Relaxed structures: TaPt2Pd

Biaxial strain was applied to TaPt2Pd in the (001) plane. Positive strain is tensile. Indices refer to the conventional cell of the ordered crystal (Pmmn). The atoms and the rest of the lattice relaxed, so that the only stress is the imposed one.

TaPt2Pd (Pmmn), relaxed in PBEsol (VASP):
{"group": "Pmmn", "origin": 2, "cell": {"a": 4.541, "b": 5.523, "c": 4.846}, "sites": [["Pd", "2b", 0.25, 0.75, 0.1654], ["Pt", "4e", 0.25, 0.0007, 0.6711], ["Ta", "2a", 0.25, 0.25, 0.163]]}

TaPt2Pd (Pmmn), -1.6% biaxial strain in the (001) plane, relaxed in r2SCAN (VASP):
{"group": "Pmmn", "origin": 2, "cell": {"a": 4.503, "b": 5.471, "c": 4.94}, "sites": [["Pd", "2b", 0.25, 0.75, 0.1625], ["Pt", "4e", 0.25, 0.0006, 0.6702], ["Ta", "2a", 0.25, 0.25, 0.1619]]}

TaPt2Pd (Pmmn), -1.6% biaxial strain in the (001) plane, relaxed in PBEsol (VASP):
{"group": "Pmmn", "origin": 2, "cell": {"a": 4.469, "b": 5.435, "c": 4.915}, "sites": [["Pd", "2b", 0.25, 0.75, 0.1623], ["Pt", "4e", 0.25, 0.0008, 0.6691], ["Ta", "2a", 0.25, 0.25, 0.1613]]}

TaPt2Pd (Pmmn), -0.8% biaxial strain in the (001) plane, relaxed in r2SCAN (VASP):
{"group": "Pmmn", "origin": 2, "cell": {"a": 4.54, "b": 5.516, "c": 4.903}, "sites": [["Pd", "2b", 0.25, 0.75, 0.1643], ["Pt", "4e", 0.25, 0.0005, 0.6713], ["Ta", "2a", 0.25, 0.25, 0.1628]]}

TaPt2Pd (Pmmn), -0.8% biaxial strain in the (001) plane, relaxed in PBEsol (VASP):
{"group": "Pmmn", "origin": 2, "cell": {"a": 4.505, "b": 5.479, "c": 4.88}, "sites": [["Pd", "2b", 0.25, 0.75, 0.164], ["Pt", "4e", 0.25, 0.0007, 0.6701], ["Ta", "2a", 0.25, 0.25, 0.1622]]}

TaPt2Pd (Pmmn), +0.8% biaxial strain in the (001) plane, relaxed in r2SCAN (VASP):
{"group": "Pmmn", "origin": 2, "cell": {"a": 4.613, "b": 5.605, "c": 4.836}, "sites": [["Pd", "2b", 0.25, 0.75, 0.1672], ["Pt", "4e", 0.25, 0.0005, 0.6733], ["Ta", "2a", 0.25, 0.25, 0.1643]]}

TaPt2Pd (Pmmn), +0.8% biaxial strain in the (001) plane, relaxed in PBEsol (VASP):
{"group": "Pmmn", "origin": 2, "cell": {"a": 4.578, "b": 5.567, "c": 4.814}, "sites": [["Pd", "2b", 0.25, 0.75, 0.1667], ["Pt", "4e", 0.25, 0.0006, 0.6721], ["Ta", "2a", 0.25, 0.25, 0.1639]]}

TaPt2Pd (Pmmn), +1.6% biaxial strain in the (001) plane, relaxed in r2SCAN (VASP):
{"group": "Pmmn", "origin": 2, "cell": {"a": 4.65, "b": 5.649, "c": 4.804}, "sites": [["Pd", "2b", 0.25, 0.75, 0.1684], ["Pt", "4e", 0.25, 0.0005, 0.6743], ["Ta", "2a", 0.25, 0.25, 0.1651]]}

TaPt2Pd (Pmmn), +1.6% biaxial strain in the (001) plane, relaxed in PBEsol (VASP):
{"group": "Pmmn", "origin": 2, "cell": {"a": 4.614, "b": 5.612, "c": 4.782}, "sites": [["Pd", "2b", 0.25, 0.75, 0.1679], ["Pt", "4e", 0.25, 0.0006, 0.6731], ["Ta", "2a", 0.25, 0.25, 0.1647]]}

TaPt2Pd (Pmmn), +1.6% biaxial strain in the (001) plane, other dimensions held, relaxed in r2SCAN (VASP):
{"group": "Pmmn", "origin": 2, "cell": {"a": 4.65, "b": 5.649, "c": 4.869}, "sites": [["Pd", "2b", 0.25, 0.75, 0.1669], ["Pt", "4e", 0.25, 0.0004, 0.674], ["Ta", "2a", 0.25, 0.25, 0.1644]]}

TaPt2Pd (Pmmn), +1.6% biaxial strain in the (001) plane, other dimensions held, relaxed in PBEsol (VASP):
{"group": "Pmmn", "origin": 2, "cell": {"a": 4.614, "b": 5.612, "c": 4.846}, "sites": [["Pd", "2b", 0.25, 0.75, 0.1666], ["Pt", "4e", 0.25, 0.0006, 0.6727], ["Ta", "2a", 0.25, 0.25, 0.164]]}
